Monoclinic Y2Ag2Mg2Ga from first principles

Y2Ag2Mg2Ga was built from Y2Ag2Al3 (C2/m) by replacing Al by Ga, then replacing 66.7% of the Ga by Mg in an ordered pattern.

How was it computed?
We optimised the atoms and lattice with plane-wave r2SCAN, keeping the symmetry. For comparison we relaxed it with the hybrid HSE06 and PBEsol.

Computing times, on virtual CPUs of a shared AMD EPYC server
Method | k-points | One run
r2SCAN | 9×9×6 | 2.9 min on 1 CPU
PBEsol | 9×9×6 | 1.8 min on 1 CPU
r2SCAN+D3(BJ)-ATM+SOC | 9×9×6 | 2 min on 4 CPUs
HSE06 | 7×7×5 | 1.7 min on 6 CPUs
One run is the wall time to compute the 7-atom cell from scratch, at fixed geometry with those k-points, plus any analysis of its bands, orbitals and charges, which differs between methods.

HSE06 tends to make a metal's bands too wide and its moments too large, so a GGA is often nearer to measurement. The density of states is a broadened average over interpolated bands, and can be 20% or more from the value at the Fermi level itself.

Where are the atoms?
data_Y2Ag2Mg2Ga
_symmetry_space_group_name_H-M 'Cm'
_symmetry_Int_Tables_number 8
_cell_length_a 10.273
_cell_length_b 4.611
_cell_length_c 6.887
_cell_angle_alpha 90
_cell_angle_beta 109.68
_cell_angle_gamma 90
loop_
_atom_site_label
_atom_site_fract_x
_atom_site_fract_y
_atom_site_fract_z
Mg1 0.9996 0 0.9905
Mg2 0.1109 0 0.4375
Ga1 0.8861 0 0.5627
Y1 0.3555 0 0.237
Y2 0.6468 0 0.7725
Ag1 0.3503 0 0.7744
Ag2 0.6508 0 0.2253

What is known of its stability?
At 0 K, PBEsol finds no imaginary vibration at the zone centre. Its r2SCAN energy of mixing from Y2Ag2Ga3 and Y2Ag2Mg3 in the C2/m structure is +7 meV/atom.

What does the calculation predict?
Formation energy (eV/atom): r2SCAN gives −0.322, HSE06 gives −0.327, PBEsol gives −0.325
Volume per atom (Å³): r2SCAN gives 21.94, HSE06 gives 22.21, PBEsol gives 21.33
Bulk modulus (GPa): r2SCAN gives 66, PBEsol gives 68
Density of states within 0.4 eV of E_F (states/eV per atom): r2SCAN gives 0.58, HSE06 gives 0.49, PBEsol gives 0.64

It has no band gap in r2SCAN. It has none in HSE06 either.